Relaxed structures: Ga2AlP3

Films of Ga2AlP3 with (11-20) faces were cut to different thicknesses. Each has the bulk's composition, and bare surfaces. Indices refer to the conventional cell of the ordered crystal (P3m1). On the cubic axes of the simpler crystal in which Al and Ga aren't told apart, (11-20) is of the type {110}. The in-plane lattice was held at the bulk's, and all atoms relaxed.

The (11-20) surface of Ga2AlP3 (P3m1), 3.9 Å film, relaxed in PBEsol (VASP):
12
Lattice="9.4339 0 0 0 6.6738 0 0 0 14.9287" pbc="T T F"
P 0.905 1.275 6.306
P 7.204 3.499 6.287
P 4.056 5.764 6.311
Ga 3.021 0.969 7.203
Ga 9.311 3.154 7.196
Al 6.163 5.36 7.23
Al 6.163 2.023 7.699
Ga 3.021 4.306 7.725
Ga 9.311 6.491 7.733
P 7.204 0.162 8.641
P 4.056 2.427 8.618
P 0.905 4.612 8.623

The (11-20) surface of Ga2AlP3 (P3m1), 5.8 Å film, relaxed in PBEsol (VASP):
18
Lattice="9.4339 0 0 0 6.6738 0 0 0 16.8574" pbc="T T F"
P 0.778 1.105 6.296
P 7.077 3.326 6.301
P 3.917 5.554 6.296
Ga 3.025 0.945 6.851
Ga 9.319 3.172 6.861
Al 6.17 5.393 6.864
Ga 0.137 0.188 8.429
P 7.185 0.163 8.429
P 4.039 2.377 8.429
Al 6.427 2.429 8.429
P 0.903 4.608 8.429
Ga 3.284 4.636 8.429
Ga 3.025 0.945 10.006
Ga 9.319 3.172 9.997
Al 6.17 5.393 9.993
P 0.778 1.105 10.561
P 7.077 3.326 10.557
P 3.917 5.554 10.562

The (11-20) surface of Ga2AlP3 (P3m1), 7.7 Å film, relaxed in PBEsol (VASP):
24
Lattice="9.4339 0 0 0 6.6738 0 0 0 18.7861" pbc="T T F"
P 0.774 1.101 6.292
P 7.083 3.332 6.274
P 3.911 5.553 6.29
Ga 2.991 0.904 6.953
Ga 9.29 3.128 6.957
Al 6.13 5.339 6.974
Ga 0.081 0.109 8.325
Al 6.379 2.348 8.297
Ga 3.223 4.558 8.319
P 7.149 0.111 8.488
P 4.009 2.33 8.474
P 0.865 4.557 8.478
P 0.865 1.22 10.308
P 7.149 3.448 10.298
P 4.009 5.667 10.312
Ga 3.223 1.221 10.467
Ga 0.081 3.446 10.461
Al 6.379 5.685 10.489
Al 6.13 2.002 11.812
Ga 2.991 4.24 11.833
Ga 9.29 6.464 11.829
P 3.911 2.216 12.496
P 0.774 4.438 12.494
P 7.083 6.668 12.512
